Relaxed structures from a DFT study of Cl on As's site in InAs (F-43m)

They can include metastable forms and reference structures, such as a clean host or a free molecule. Learned potentials proposed many of the starting structures, and made any amorphous part.

A periodic cell (As26ClIn27, charge -1, net moment 1 μB), relaxed in HSE06:
54
Lattice="9.1235 0 -9.1235 0 9.1235 -9.1235 9.1235 9.1235 0" pbc="T T T"
As 13.707 13.738 -16.708
As 16.669 16.74 -16.657
In 9.364 11.41 -15.553
In 12.027 15.11 -15.159
In 18.189 15.18 -15.199
In 12.092 9.232 -15.072
In 15.096 18.189 -15.109
As 10.422 13.495 -13.851
As 10.548 7.607 -13.668
As 7.612 10.577 -13.723
As 16.681 13.684 -13.652
As 13.689 10.709 -13.626
As 13.551 16.651 -13.642
In 12.155 6.131 -12.201
In 12.069 12.262 -12.21
In 9.215 15.219 -12.169
In 9.025 9.094 -12.088
In 15.133 15.193 -12.12
In 12.086 18.227 -12.087
As 4.754 10.626 -10.842
As 10.624 4.587 -10.673
As 10.62 10.645 -10.663
As 7.627 13.727 -10.66
As 7.564 7.525 -10.563
As 13.669 7.628 -10.646
As 16.674 10.693 -10.633
As 13.586 13.706 -10.597
As 10.477 16.866 -10.505
In 6.084 3.143 -9.09
In 15.235 6.137 -9.13
In 2.981 6.202 -9.109
In 6.033 9.101 -9.077
In 12.15 9.161 -9.11
In 9.118 12.178 -9.133
In 9.083 6.004 -9.021
In 9.016 0.348 -8.784
Cl 2.662 10.193 -8.461
As 10.635 7.594 -7.603
As 7.603 10.638 -7.611
As 13.697 10.651 -7.589
As 10.625 13.707 -7.6
As 7.738 4.385 -7.455
As 4.534 7.613 -7.492
In 6.148 6.037 -6.123
In 9.111 9.111 -6.069
In 6.085 12.155 -6.092
In 12.159 12.175 -6.091
As 4.563 4.588 -4.584
As 10.642 10.643 -4.562
As 7.61 7.579 -4.549
In 6.222 3.104 -3.182
In 6.102 9.132 -3.041
In 9.103 12.145 -3.048
In 3.429 3.291 -0.37

A periodic cell (As26ClIn27, charge +2), relaxed in DD-RSH-CAM:
54
Lattice="9.1235 0 -9.1235 0 9.1235 -9.1235 9.1235 9.1235 0" pbc="T T T"
Cl 10.663 10.534 -16.765
As 13.715 13.687 -16.684
As 16.729 16.705 -16.705
As 10.622 7.579 -13.691
As 7.599 10.581 -13.686
As 13.711 10.685 -13.677
As 10.713 13.69 -13.67
As 16.732 13.701 -13.689
As 13.698 16.725 -13.689
In 6.091 6.092 -12.169
In 6.091 12.154 -12.172
In 9.152 9.12 -12.139
In 12.174 12.148 -12.117
As 10.605 4.556 -10.676
As 7.607 7.599 -10.656
As 13.688 7.587 -10.65
As 4.572 10.586 -10.669
As 16.717 10.675 -10.671
As 7.608 13.666 -10.657
As 13.699 13.696 -10.652
As 10.688 16.703 -10.663
As 10.652 10.631 -10.631
In 9.139 6.11 -9.132
In 6.122 9.127 -9.12
In 12.17 9.104 -9.133
In 15.165 12.139 -9.129
In 9.123 12.157 -9.136
In 12.155 15.164 -9.115
As 7.591 4.556 -7.67
As 4.574 7.58 -7.651
As 10.646 7.603 -7.613
As 7.625 10.633 -7.611
As 13.664 10.629 -7.616
As 10.647 13.648 -7.613
In 3.055 3.038 -6.084
In 6.092 6.075 -6.087
In 12.173 6.121 -6.097
In 9.126 9.111 -6.092
In 15.178 9.122 -6.114
In 6.142 12.154 -6.089
In 9.149 15.169 -6.107
In 3.192 8.993 -5.955
In 8.959 3.22 -5.908
As 4.577 4.545 -4.574
As 7.614 7.587 -4.577
As 10.642 10.636 -4.597
In 3.068 6.069 -3.054
In 6.089 9.088 -3.051
In 12.149 9.126 -3.091
In 9.131 12.148 -3.094
In 9.121 6.074 -3.046
In 3.215 3.201 -0.166
In 9.006 8.995 -0.142
In 6.097 6.074 -0.024

A periodic cell (As26ClIn27, charge +1, net moment 1 μB), relaxed in DD-RSH-CAM:
54
Lattice="9.1235 0 -9.1235 0 9.1235 -9.1235 9.1235 9.1235 0" pbc="T T T"
Cl 10.632 10.531 -16.755
As 13.695 13.68 -16.716
As 16.719 16.7 -16.711
As 10.621 7.584 -13.686
As 7.609 10.613 -13.697
As 13.703 10.672 -13.689
As 10.678 13.681 -13.697
As 16.732 13.68 -13.693
As 13.697 16.718 -13.699
In 6.093 6.085 -12.176
In 9.133 9.128 -12.155
In 12.165 12.16 -12.151
As 10.626 4.561 -10.658
As 7.61 7.596 -10.657
As 13.688 7.586 -10.659
As 4.574 10.616 -10.666
As 16.717 10.668 -10.672
As 7.608 13.667 -10.66
As 13.699 13.68 -10.662
As 10.684 16.694 -10.679
As 10.655 10.632 -10.646
In 9.134 6.101 -9.132
In 6.112 9.131 -9.139
In 12.174 9.111 -9.136
In 9.13 12.155 -9.138
In 15.19 12.157 -9.122
In 12.168 15.169 -9.126
As 4.579 7.587 -7.652
As 7.61 4.559 -7.641
As 10.652 7.602 -7.614
As 7.62 10.633 -7.615
As 13.678 10.632 -7.617
As 10.652 13.655 -7.615
In 3.056 3.037 -6.085
In 6.087 6.076 -6.095
In 12.172 6.099 -6.096
In 9.133 9.117 -6.094
In 15.194 9.128 -6.098
In 6.117 12.161 -6.104
In 9.143 15.175 -6.101
In 9.05 3.116 -6.014
In 3.155 9.007 -5.988
As 4.575 4.553 -4.575
As 7.609 7.591 -4.582
As 10.65 10.634 -4.585
In 6.092 3.034 -3.059
In 3.054 6.067 -3.059
In 9.117 6.065 -3.062
In 6.086 9.1 -3.057
In 12.176 9.127 -3.077
In 9.145 12.159 -3.072
In 3.131 3.116 -0.101
In 9.011 8.987 -0.142
In 6.09 6.068 -0.024

A periodic cell (As26ClIn27), relaxed in DD-RSH-CAM:
54
Lattice="9.1235 0 -9.1235 0 9.1235 -9.1235 9.1235 9.1235 0" pbc="T T T"
As 13.658 13.725 -16.654
As 16.704 16.757 -16.661
In 9.512 11.842 -15.563
In 6.109 9.225 -15.117
As 7.697 10.805 -13.767
As 10.522 13.636 -13.776
As 10.575 7.642 -13.662
As 13.658 10.703 -13.669
As 16.714 13.71 -13.668
As 13.691 16.755 -13.682
In 9.042 9.226 -12.173
In 12.086 12.263 -12.189
In 6.064 6.113 -12.135
In 12.122 6.119 -12.145
In 15.185 9.158 -12.146
As 10.64 10.672 -10.653
As 10.624 16.613 -10.735
As 10.568 4.605 -10.62
As 7.6 7.635 -10.635
As 13.663 7.629 -10.624
As 4.548 10.654 -10.647
As 16.714 10.694 -10.618
As 7.545 13.691 -10.622
As 13.701 13.659 -10.639
In 15.184 6.114 -9.086
In 6.063 9.134 -9.107
In 12.157 9.177 -9.104
In 9.105 12.176 -9.138
In 12.161 15.184 -9.132
In 6.132 3.133 -9.027
In 9.046 6.108 -9.045
Cl 2.14 9.889 -8.259
As 4.617 7.517 -7.6
As 10.645 7.626 -7.599
As 7.598 10.649 -7.6
As 13.706 10.671 -7.589
As 10.639 13.671 -7.603
As 7.715 4.509 -7.459
In 3.051 3.05 -6.069
In 6.114 6.015 -6.053
In 9.109 9.116 -6.075
In 6.098 12.173 -6.081
In 9.134 15.194 -6.089
In 12.095 6.11 -6
In 3.203 8.953 -5.954
As 10.636 10.643 -4.565
As 4.527 4.577 -4.52
As 7.565 7.62 -4.547
In 6.087 3.023 -3.066
In 9.061 6.005 -3.101
In 9.127 12.166 -3.054
In 12.141 9.12 -3.033
In 8.994 8.923 -0.186
In 3.127 3.195 -0.092

A periodic cell (As26ClIn27, charge -2), relaxed in DD-RSH-CAM:
54
Lattice="9.1235 0 -9.1235 0 9.1235 -9.1235 9.1235 9.1235 0" pbc="T T T"
As 13.692 13.692 -16.701
As 16.697 16.729 -16.697
In 9.444 11.342 -15.53
In 18.2 15.205 -15.176
In 12.027 15.091 -15.146
In 15.115 18.156 -15.139
In 11.777 9.61 -15.027
As 10.424 13.488 -13.823
As 10.601 7.597 -13.661
As 7.648 10.536 -13.745
As 16.68 13.692 -13.653
As 13.709 10.68 -13.588
As 13.559 16.646 -13.646
In 12.113 12.27 -12.19
In 9.258 15.232 -12.159
In 9.041 9.034 -12.086
In 15.131 15.187 -12.104
In 12.092 18.224 -12.072
As 4.817 10.624 -10.895
As 10.616 4.555 -10.669
As 10.626 10.633 -10.673
As 16.628 10.673 -10.676
As 7.653 13.721 -10.666
As 13.672 7.577 -10.64
As 7.552 7.518 -10.531
As 13.573 13.742 -10.549
As 10.45 16.9 -10.489
In 6.096 3.143 -9.097
In 3.001 6.293 -9.06
In 12.152 9.136 -9.123
In 9.143 12.175 -9.124
In 6.116 15.216 -9.109
In 9.07 5.97 -9.008
In 5.993 9.091 -9.044
In 8.984 0.478 -8.75
Cl 2.672 10.17 -8.646
As 10.637 7.573 -7.605
As 7.607 10.634 -7.61
As 13.703 10.634 -7.602
As 10.639 13.732 -7.599
As 7.749 4.351 -7.42
As 4.438 7.758 -7.383
In 6.106 6.079 -6.203
In 9.104 9.091 -6.066
In 6.083 12.13 -6.06
In 12.164 12.172 -6.104
As 4.588 4.584 -4.611
As 7.61 7.532 -4.561
As 10.649 10.631 -4.572
In 6.283 3.11 -3.232
In 3.03 6.087 -3.084
In 6.098 9.074 -3.058
In 9.087 12.125 -3.059
In 3.448 3.265 -0.407

A periodic cell (As26ClIn27, charge -4), relaxed in DD-RSH-CAM:
54
Lattice="9.1235 0 -9.1235 0 9.1235 -9.1235 9.1235 9.1235 0" pbc="T T T"
In 9.27 9.42 -17.603
As 13.652 13.702 -16.685
As 16.663 16.658 -16.636
In 9.884 11.804 -15.929
In 11.431 9.315 -15.294
In 15.023 12.012 -15.159
In 6.102 9.106 -15.087
In 18.104 15.098 -15.092
As 7.947 10.673 -14.003
As 13.403 10.483 -13.755
As 10.384 13.627 -13.764
As 10.521 7.444 -13.555
As 16.599 13.509 -13.613
As 13.63 16.671 -13.648
In 12.059 12.221 -12.274
In 8.995 9.075 -12.162
In 15.158 9.294 -12.178
In 12.119 6.044 -12.094
In 3.03 9.11 -12.066
In 15.124 15.116 -12.098
In 9.245 15.335 -12.087
In 18.155 12.017 -12.047
As 4.95 10.669 -11.023
As 10.576 10.64 -10.671
As 7.612 13.761 -10.672
As 10.577 4.497 -10.584
As 7.548 7.521 -10.578
As 13.662 7.637 -10.641
As 13.581 13.609 -10.578
As 16.743 10.488 -10.441
As 10.54 16.92 -10.444
In 6.163 3.098 -9.062
In 15.184 6.121 -9.083
In 3.031 6.185 -9.095
In 5.972 9.083 -9.094
In 12.143 9.175 -9.11
In 9.082 12.191 -9.126
In 9.035 5.999 -8.976
Cl 2.929 10.322 -8.742
As 10.612 7.619 -7.587
As 7.548 10.63 -7.601
As 13.707 10.645 -7.552
As 10.604 13.708 -7.571
As 4.392 7.748 -7.455
As 7.661 4.467 -7.365
In 6.028 6.161 -6.171
In 3.039 3.066 -6.052
In 12.021 6.023 -5.998
In 9.051 9.101 -6.025
As 4.591 4.603 -4.552
As 7.533 7.606 -4.489
As 10.632 10.627 -4.529
In 6.46 3.093 -3.398
In 3.585 3.346 -0.527

A periodic cell (As26ClIn27, charge -3, net moment 1 μB), relaxed in DD-RSH-CAM:
54
Lattice="9.1235 0 -9.1235 0 9.1235 -9.1235 9.1235 9.1235 0" pbc="T T T"
In 15.212 15.208 -18.219
As 13.677 13.674 -16.697
As 16.665 16.705 -16.683
In 9.564 11.411 -15.642
In 15.167 12.101 -15.166
In 11.72 9.517 -15.11
In 12.019 15.082 -15.149
In 18.177 15.204 -15.148
In 15.131 18.167 -15.118
As 7.737 10.561 -13.824
As 10.405 13.495 -13.835
As 10.594 7.559 -13.616
As 13.641 10.627 -13.62
As 16.663 13.658 -13.64
As 13.559 16.641 -13.646
In 12.138 6.069 -12.161
In 12.102 12.262 -12.216
In 9.029 9.038 -12.098
In 2.975 9.103 -12.071
In 18.187 12.102 -12.14
In 9.278 15.24 -12.147
In 15.123 15.173 -12.095
As 4.869 10.634 -10.959
As 10.614 10.639 -10.671
As 7.641 13.738 -10.668
As 10.603 4.536 -10.636
As 13.67 7.597 -10.633
As 16.651 10.634 -10.603
As 7.551 7.515 -10.53
As 13.565 13.716 -10.545
As 10.454 16.914 -10.481
In 6.116 3.148 -9.074
In 2.991 6.281 -9.066
In 5.987 9.102 -9.063
In 12.152 9.155 -9.115
In 9.126 12.187 -9.126
In 9.062 5.967 -8.987
In 9.065 0.407 -8.692
Cl 2.737 10.248 -8.724
As 10.633 7.586 -7.597
As 7.597 10.636 -7.604
As 13.703 10.646 -7.58
As 10.622 13.734 -7.584
As 7.739 4.382 -7.382
As 4.414 7.782 -7.407
In 6.07 6.109 -6.218
In 3.041 3.066 -6.081
In 9.086 9.087 -6.048
As 4.589 4.604 -4.59
As 10.637 10.637 -4.561
As 7.589 7.538 -4.541
In 6.348 3.111 -3.295
In 6.094 9.119 -3.051
In 3.509 3.291 -0.469

A periodic cell (As26ClIn27, charge -1, net moment 1 μB), relaxed in DD-RSH-CAM:
54
Lattice="9.1235 0 -9.1235 0 9.1235 -9.1235 9.1235 9.1235 0" pbc="T T T"
As 13.704 13.738 -16.704
As 16.672 16.745 -16.659
In 9.382 11.406 -15.558
In 12.021 15.106 -15.157
In 18.19 15.18 -15.201
In 12.081 9.243 -15.08
In 15.095 18.188 -15.106
As 10.407 13.489 -13.859
As 10.547 7.61 -13.67
As 7.62 10.582 -13.731
As 16.68 13.685 -13.651
As 13.686 10.708 -13.626
As 13.546 16.649 -13.64
In 12.15 6.131 -12.2
In 12.065 12.266 -12.216
In 9.219 15.218 -12.171
In 9.022 9.094 -12.088
In 15.131 15.193 -12.118
In 12.083 18.227 -12.082
As 4.76 10.626 -10.848
As 10.62 4.585 -10.669
As 10.622 10.646 -10.667
As 7.628 13.729 -10.659
As 7.562 7.523 -10.559
As 13.668 7.628 -10.647
As 16.676 10.691 -10.629
As 13.583 13.705 -10.595
As 10.468 16.869 -10.501
In 6.089 3.148 -9.087
In 15.234 6.138 -9.128
In 2.981 6.208 -9.109
In 6.028 9.1 -9.074
In 12.151 9.163 -9.11
In 9.119 12.177 -9.134
In 9.081 6 -9.015
In 9.025 0.351 -8.782
Cl 2.665 10.191 -8.47
As 10.636 7.595 -7.604
As 7.603 10.636 -7.612
As 13.702 10.653 -7.591
As 10.628 13.708 -7.603
As 4.529 7.616 -7.482
As 7.749 4.374 -7.441
In 6.151 6.033 -6.125
In 9.111 9.11 -6.069
In 6.085 12.153 -6.091
In 12.16 12.175 -6.092
As 4.561 4.591 -4.584
As 10.644 10.641 -4.563
As 7.61 7.576 -4.548
In 6.227 3.108 -3.187
In 6.103 9.132 -3.042
In 9.103 12.142 -3.048
In 3.428 3.288 -0.369
